Crystal record: Ta2WCN2 (Cm)

Ta2WCN2 was derived from Ta2NbCN2 (Cm; itself made from TaN by substitution) by replacing Nb by W.

The geometry is from r2SCAN (our DFT code, 500 eV cutoff) under symmetry constraints. Values from PBEsol (our DFT code) follow a separate relaxation.

Computing times, on virtual CPUs of a shared AMD EPYC server
Method | k-points | One run
r2SCAN (our DFT code) | 14×14×7 | 3.2 min on 1 CPU
PBEsol (our DFT code) | 14×14×7 | 1.9 min on 1 CPU
revTPSS (VASP) | 14×14×7 | not given
HSE06 (our DFT code) | 11×11×6 | 1.7 min on 4 CPUs
One run is the wall time to compute the 6-atom cell from scratch, at fixed geometry with those k-points, plus any analysis of its bands, orbitals and charges, which differs between methods.

The formation energy's elemental references include diamond-cubic C. The plasma energy is the unscreened one, from the bands' slopes on the Fermi surface, which was sampled on a fine grid of its own, and not on the k-mesh. It is not the plasmon's energy, which is shifted by transitions between bands. Among metals that have been measured, Drude fits to optical data mostly come within 10% of such values for simple and noble metals. They are up to about 40% lower for transition metals and their compounds, and lower still for strongly correlated ones. The mean over directions is a root mean square. Spin-orbit coupling can matter with Ta and W: in tests on metals with 5d elements, it lowered the plasma energy by 5% typically and 17% at most. The product ρλ of resistivity and mean free path follows from the Fermi surface alone, which was sampled on a fine grid of its own, and not on the k-mesh. It assumes one mean free path λ for all electrons, and gives neither ρ nor λ by itself. The smaller it is, the less resistivity a thin film's or wire's surfaces add. As a guide to real films it is rough: among metals that have been measured, fits to resistivity against thickness match it for some, and are larger for most, at times tenfold. The mean over directions is a harmonic one. Spin-orbit coupling can matter with Ta and W: in tests on W and Pt, it raised ρλ by 10 to 25%.

The crystal is monoclinic (Cm). Its primitive cell in extended XYZ format, in Å:
6
Lattice="3.8362 -1.4653 -0.0134 3.8362 1.4653 -0.0134 -1.2125 0 5.7117" pbc="T T T"
C 6.566 0 1.283
N 1.018 0 3.167
N 3.183 0 5.033
W 3.23 0 2.824
Ta 5.388 0 4.734
Ta 1.071 0 0.961

Property | Method and value
Formation energy (eV/atom) | r2SCAN gives −0.895, PBEsol gives −0.899
Volume per atom (Å³) | r2SCAN gives 10.69, PBEsol gives 10.55
Drude plasma energy (mean over directions), in eV | r2SCAN gives 1.60, PBEsol gives 1.70
Resistivity times mean free path, ρλ (mean over directions), in 10⁻¹⁶ Ω m² | r2SCAN gives 93.9, PBEsol gives 81.0

It has no band gap in r2SCAN, and the states at the Fermi level are mainly Ta d and W d. It has none in HSE06 either. With a finer grid through the Fermi surface, r2SCAN gives a Drude plasma energy (mean over directions) of 1.54 eV.

At 0 K, r2SCAN finds no imaginary vibration in a supercell of 300 atoms.